Relaxed structures: TaWS2Se2

A uniaxial stress strained TaWS2Se2 along [11-20]. Positive strain is tensile. The atoms and the rest of the lattice relaxed, so that the only stress is the imposed one.

TaWS2Se2 (P3m1), -1.5% uniaxial strain along [11-20], relaxed in PBE+D3(BJ) (VASP):
{"group": "Cm", "cell": {"a": 5.719, "b": 3.241, "c": 12.373, "beta": 90.0}, "sites": [["S", "2a", 0.1651, 0.5, 0.618], ["S", "2a", 0.3349, 0, 0.1234], ["Se", "2a", 0.1652, 0.5, 0.8855], ["Se", "2a", 0.3348, 0, 0.3835], ["Ta", "2a", 0.3331, 0, 0.7438], ["W", "2a", 0.167, 0.5, 0.2459]]}

TaWS2Se2 (P3m1), -0.75% uniaxial strain along [11-20], relaxed in PBE+D3(BJ) (VASP):
{"group": "Cm", "cell": {"a": 5.709, "b": 3.265, "c": 12.363, "beta": 90.0}, "sites": [["S", "2a", 0.1658, 0.5, 0.6182], ["S", "2a", 0.3342, 0, 0.1235], ["Se", "2a", 0.1658, 0.5, 0.8853], ["Se", "2a", 0.3341, 0, 0.3833], ["Ta", "2a", 0.3332, 0, 0.7438], ["W", "2a", 0.1669, 0.5, 0.2459]]}

TaWS2Se2 (P3m1), +0.75% uniaxial strain along [11-20], relaxed in PBE+D3(BJ) (VASP):
{"group": "Cm", "cell": {"a": 5.687, "b": 3.315, "c": 12.344, "beta": 90.0}, "sites": [["S", "2a", 0.1675, 0.5, 0.1238], ["S", "2a", 0.3325, 0, 0.6186], ["Se", "2a", 0.1675, 0.5, 0.3829], ["Se", "2a", 0.3325, 0, 0.885], ["Ta", "2a", 0.1665, 0.5, 0.7438], ["W", "2a", 0.3336, 0, 0.2458]]}

TaWS2Se2 (P3m1), +1.5% uniaxial strain along [11-20], relaxed in PBE+D3(BJ) (VASP):
{"group": "Cm", "cell": {"a": 5.676, "b": 3.339, "c": 12.335, "beta": 90.0}, "sites": [["S", "2a", 0.1684, 0.5, 0.876], ["S", "2a", 0.3316, 0, 0.3812], ["Se", "2a", 0.1683, 0.5, 0.6173], ["Se", "2a", 0.3316, 0, 0.1151], ["Ta", "2a", 0.1663, 0.5, 0.2562], ["W", "2a", 0.3338, 0, 0.7542]]}

TaWS2Se2 (P3m1), +1.5% uniaxial strain along [11-20], other dimensions held, relaxed in PBE+D3(BJ) (VASP):
{"group": "Cm", "cell": {"a": 5.698, "b": 3.339, "c": 12.354, "beta": 90.0}, "sites": [["S", "2a", 0.168, 0.5, 0.1244], ["S", "2a", 0.332, 0, 0.6192], ["Se", "2a", 0.1679, 0.5, 0.3824], ["Se", "2a", 0.3321, 0, 0.8845], ["Ta", "2a", 0.1664, 0.5, 0.7438], ["W", "2a", 0.3336, 0, 0.2458]]}
